Cubic Cr3InN4 from first principles

Cr3InN4 was built from ZrN (Fm-3m) by replacing 25% of the Zr by In in an ordered pattern, then replacing Zr by Cr.

The geometry is from PBE (our DFT code, 420 eV cutoff) under symmetry constraints. Values from the machine-learned potential SevenNet-l3i5 and LDA (VASP) follow a separate relaxation.

Computing times, on virtual CPUs of a shared Intel Xeon (Granite Rapids) server
Method | k-points | One run
PBE (our DFT code) | 9×9×9 | 62 s on 1 CPU
LDA (VASP) | 9×9×9 | not given
SevenNet-l3i5 | n/a | under 1 s on 1 CPU
One run is the wall time to compute the 8-atom cell from scratch, at fixed geometry with those k-points, plus any analysis of its bands, orbitals and charges, which differs between methods.

Bulk Cr3InN4 was computed with parallel spins. At its relaxed geometry under PBE, the lower of two antiparallel starts ends about 140 meV per magnetic atom lower, so the moment, gap and stability given are not the ground state's.

{"space_group": "Pm-3m (No. 221)", "abc_angstrom": [4.346, 4.346, 4.346], "angles": [90, 90, 90], "sites": [["N", "1a", 0, 0, 0], ["N", "3c", 0, 0.5, 0.5], ["In", "1b", 0.5, 0.5, 0.5], ["Cr", "3d", 0, 0, 0.5]]}

At 0 K, PBE finds it unstable in this magnetic order. In PBE it is unstable against its elements.

Formation energy (eV/atom): PBE gives 0.039, SevenNet-l3i5 gives −0.022, LDA gives −0.155
Spin moment per atom (μB): PBE gives 1.10, LDA gives 0.93
Volume per atom (Å³): PBE gives 10.26, SevenNet-l3i5 gives 10.16, LDA gives 9.48
Bulk modulus (GPa): PBE gives 206, SevenNet-l3i5 gives 206
Shear modulus (GPa): PBE gives 122, SevenNet-l3i5 gives 89
Debye temperature from elasticity (K): PBE gives 652, SevenNet-l3i5 gives 560
Highest phonon at Γ (cm⁻¹): PBE gives 637, SevenNet-l3i5 gives 589

It has no band gap in PBE, and the states at the Fermi level are mainly Cr d and N p.